Relaxed structures: InGa2Al5P8

In InGa2Al5P8, one Al atom in 10 (site 3 of 5) was replaced by B or Zn. All runs used one cell of 32 atoms, in which the atoms and the lattice relaxed.

InGa2Al5P8 (Pm), relaxed in r2SCAN+D3(BJ)-ATM+SOC:
{"group": "Pm", "cell": {"a": 6.388, "b": 3.879, "c": 13.467, "beta": 90.06}, "sites": [["Al", "1a", 0.0015, 0, 0.8312], ["Al", "1a", 0.5005, 0, 0.6602], ["Al", "1a", 0.9986, 0, 0.3339], ["Al", "1b", 0.4989, 0.5, 0.416], ["Al", "1b", 0.9988, 0.5, 0.5823], ["Ga", "1a", 0.5003, 0, 0.1723], ["Ga", "1b", 0.0011, 0.5, 0.0872], ["In", "1b", 0.5036, 0.5, 0.9179], ["P", "1a", 0.367, 0, 0.8213], ["P", "1a", 0.3718, 0, 0.3358], ["P", "1a", 0.8722, 0, 0.168], ["P", "1a", 0.8725, 0, 0.6652], ["P", "1b", 0.371, 0.5, 0.094], ["P", "1b", 0.3721, 0.5, 0.58], ["P", "1b", 0.8723, 0.5, 0.4162], ["P", "1b", 0.8978, 0.5, 0.9185]]}

B substituting for Al (site 3 of 5) in InGa2Al5P8 (Pm), 1 in 10, relaxed in r2SCAN:
32
Lattice="-6.3415 -3.8509 -0.0046 6.3415 -3.8509 0.0046 0.0097 3.8509 13.3828" pbc="T T T"
Ga -0.021 -5.774 1.161
P -2.376 -5.75 1.212
P -2.376 -1.952 1.212
Ga -0.021 -1.928 1.161
Ga -3.183 -3.851 2.349
P 0.788 -3.851 2.26
Ga 3.152 -3.851 2.26
P 0.794 0 2.255
Al -0.004 -3.851 4.495
P 3.969 -3.851 4.467
Al -0.001 0 4.482
P -2.378 -3.851 4.587
Al 3.175 -1.973 5.649
P -5.547 -1.925 5.597
Al -3.166 -1.878 5.644
P 0.794 -1.926 5.601
Al 0.026 -1.922 7.842
Al 0.026 1.922 7.842
P 3.935 -2.126 7.9
P -2.407 -1.725 7.895
B -3.144 0 8.838
Al 3.208 0 8.847
P 1.081 -3.851 8.885
P 0.858 0 8.911
P -2.429 0 10.715
P 4.114 0 10.973
Al 0.111 -3.851 11.084
Al -0.08 0 11.063
In -3.183 -1.904 12.189
In 3.158 -1.947 12.194
P 0.64 -1.895 12.277
P 0.64 1.895 12.277

B substituting for Al (site 3 of 5) in InGa2Al5P8 (Pm), 1 in 10, relaxed in PBEsol:
32
Lattice="-6.3203 -3.8416 -0.0062 6.3203 -3.8416 0.0062 0.0131 3.8416 13.3452" pbc="T T T"
Ga -0.021 -5.76 1.16
P -2.371 -5.733 1.2
P -2.371 -1.951 1.2
Ga -0.021 -1.923 1.16
Ga 3.141 -3.842 2.242
P 0.791 0 2.248
Ga -3.173 -3.842 2.343
P 0.784 -3.842 2.253
P 3.952 -3.842 4.444
Al -0.003 -3.842 4.484
Al -0.001 0 4.472
P -2.373 -3.842 4.577
Al 3.167 -1.972 5.638
P -5.53 -1.92 5.585
Al -3.154 -1.869 5.632
P 0.79 -1.921 5.591
Al 0.024 -1.92 7.828
Al 0.024 1.92 7.828
P 3.919 -2.135 7.888
P -2.401 -1.706 7.881
B -3.135 0 8.808
Al 3.205 0 8.816
P 1.097 -3.842 8.858
P 0.861 0 8.889
P -2.43 0 10.675
P 4.115 0 10.942
Al -0.084 0 11.032
Al 0.134 -3.842 11.052
In -3.168 -1.901 12.147
P 0.642 -1.886 12.248
In 3.153 -1.941 12.154
P 0.642 1.886 12.248

B substituting for Al (site 3 of 5) in InGa2Al5P8 (Pm), 1 in 10, relaxed in r2SCAN+D3(BJ)-ATM+SOC:
32
Lattice="-6.3198 -3.8372 -0.0049 6.3198 -3.8372 0.0049 0.0104 3.8372 13.3363" pbc="T T T"
Ga -0.02 -5.753 1.157
P -2.368 -5.729 1.207
P -2.368 -1.946 1.207
Ga -0.02 -1.921 1.157
P 0.792 0 2.247
Ga -3.172 -3.837 2.342
P 0.785 -3.837 2.252
Ga 3.141 -3.837 2.25
Al -0.003 -3.837 4.479
P 3.955 -3.837 4.45
Al -0.001 0 4.467
P -2.37 -3.837 4.572
Al 3.165 -1.967 5.629
P -5.528 -1.918 5.578
Al -3.155 -1.871 5.624
P 0.792 -1.919 5.583
Al 0.025 -1.916 7.816
Al 0.025 1.916 7.816
P 3.922 -2.119 7.872
P -2.398 -1.718 7.867
B -3.134 0 8.806
Al 3.198 0 8.813
P 1.079 -3.837 8.854
P 0.856 0 8.881
P -2.421 0 10.678
P 4.102 0 10.935
Al 0.113 -3.837 11.045
Al -0.08 0 11.025
In -3.172 -1.897 12.147
P 0.638 -1.887 12.236
In 3.148 -1.94 12.152
P 0.638 1.887 12.236

Zn substituting for Al (site 3 of 5) in InGa2Al5P8 (Pm), 1 in 10, relaxed in r2SCAN:
32
Lattice="-6.425 -3.8576 0.0016 6.425 -3.8576 -0.0016 -0.0034 3.8576 13.5701" pbc="T T T"
Ga -0.003 -5.788 1.179
Ga -0.003 -1.927 1.179
P -2.376 -5.79 1.273
P -2.376 -1.925 1.273
Ga -3.211 -3.858 2.349
P 0.826 -3.858 2.289
P 0.827 0 2.291
Ga 3.211 -3.858 2.356
P -2.381 -3.858 4.543
Al 0.014 -3.858 4.537
Al 0.013 0 4.539
P 4.042 -3.858 4.556
P -5.596 -1.929 5.661
Al -3.201 -1.934 5.666
P 0.829 -1.929 5.659
Al 3.224 -1.923 5.665
P -2.388 -1.924 7.862
Al -0.011 -1.948 7.903
P 4.037 -1.934 7.861
Al -0.011 1.948 7.903
Al 3.197 0 8.942
P 0.808 -3.858 9.034
Zn -3.26 0 8.951
P 0.814 0 9.025
P -2.352 0 11.101
P 4.054 0 11.137
Al -0.017 -3.858 11.241
Al -0.014 0 11.263
In 3.182 -1.955 12.47
In -3.242 -1.903 12.471
P 0.655 -1.934 12.47
P 0.655 1.934 12.47

Zn substituting for Al (site 3 of 5) in InGa2Al5P8 (Pm), 1 in 10, relaxed in PBEsol:
32
Lattice="-6.4038 -3.8477 0.0007 6.4038 -3.8477 -0.0007 -0.0015 3.8477 13.5367" pbc="T T T"
Ga -0.002 -5.773 1.178
Ga -0.002 -1.923 1.178
P -2.37 -5.775 1.266
P -2.37 -1.921 1.266
Ga -3.2 -3.848 2.339
P 0.824 -3.848 2.282
Ga 3.2 -3.848 2.347
P 0.825 0 2.284
P -2.373 -3.848 4.529
Al 0.017 -3.848 4.525
P 4.028 -3.848 4.541
Al 0.014 0 4.527
P -5.577 -1.924 5.649
P 0.827 -1.923 5.648
Al -3.187 -1.93 5.654
Al 3.216 -1.918 5.653
P -2.384 -1.907 7.851
Al -0.011 -1.943 7.886
P 4.02 -1.941 7.85
Al -0.011 1.943 7.886
Zn -3.252 0 8.926
Al 3.191 0 8.916
P 0.814 -3.848 9.012
P 0.813 0 9.004
P -2.349 0 11.063
P 4.038 0 11.111
Al -0.012 -3.848 11.215
Al -0.01 0 11.236
In 3.176 -1.952 12.439
In -3.228 -1.895 12.44
P 0.656 -1.929 12.444
P 0.656 1.929 12.444

Zn substituting for Al (site 3 of 5) in InGa2Al5P8 (Pm), 1 in 10, relaxed in r2SCAN+D3(BJ)-ATM+SOC:
32
Lattice="-6.4043 -3.8419 0.0015 6.4043 -3.8419 -0.0015 -0.0031 3.8419 13.524" pbc="T T T"
Ga -0.004 -5.764 1.175
Ga -0.004 -1.92 1.175
P -2.368 -5.766 1.268
P -2.368 -1.918 1.268
Ga -3.202 -3.842 2.34
P 0.824 -3.842 2.282
Ga 3.199 -3.842 2.347
P 0.825 0 2.284
P -2.373 -3.842 4.527
Al 0.014 -3.842 4.521
P 4.03 -3.842 4.539
Al 0.012 0 4.524
P -5.577 -1.921 5.642
Al -3.191 -1.926 5.647
P 0.827 -1.921 5.641
Al 3.213 -1.916 5.646
P -2.379 -1.914 7.835
P 4.025 -1.927 7.834
Al -0.011 -1.94 7.877
Al -0.011 1.94 7.877
Zn -3.252 0 8.919
Al 3.186 0 8.911
P 0.808 -3.842 9.005
P 0.813 0 8.995
P -2.343 0 11.061
P 4.041 0 11.099
Al -0.017 -3.842 11.204
Al -0.012 0 11.225
In -3.233 -1.894 12.429
P 0.653 -1.927 12.429
In 3.171 -1.948 12.428
P 0.653 1.927 12.429
